Orthorhombic ZnAuCu from first principles

This crystal was derived from MgAuCu (Imma; itself made from MgCu2 by substitution) by replacing Mg by Zn.

Method
Structure relaxed by PBE in the program GPAW. Relaxed separately: the machine-learned potential PET-MAD-S 1.6.

Computing times, on virtual CPUs of a shared server
Method | k-points | One run
PBE (GPAW) | 9×9×9 | 2 min on 4 CPUs
PET-MAD-S 1.6 | n/a | under 1 s on 1 CPU
One run is the wall time to compute the 6-atom cell from scratch, at fixed geometry with those k-points, plus any analysis of its bands, orbitals and charges, which differs between methods.

A machine-learned potential finds that this structure, once disturbed, distorts and gains at least 129 meV per atom. The density of states is a broadened average over interpolated bands, and can be 20% or more from the value at the Fermi level itself.

Structure
data_ZnAuCu
_symmetry_space_group_name_H-M 'Imma'
_symmetry_Int_Tables_number 74
_cell_length_a 4.824
_cell_length_b 5.723
_cell_length_c 7.07
_cell_angle_alpha 90
_cell_angle_beta 90
_cell_angle_gamma 90
loop_
_atom_site_label
_atom_site_fract_x
_atom_site_fract_y
_atom_site_fract_z
Zn1 0 0.25 0.6175
Cu1 0.25 0.25 0.25
Au1 0 0 0

Stability
At 0 K, PET-MAD-S 1.6 finds it unstable, with imaginary vibration at the zone centre (down to 61i cm⁻¹).

Properties
Property | PBE | PET-MAD-S 1.6
Formation energy (eV/atom) | 0.020 | 0.021
Volume per atom (Å³) | 16.27 | 15.52
Bulk modulus (GPa) | n/a | 113
Density of states at E_F (states/eV per atom) | 0.33 | n/a

It has no band gap in PBE.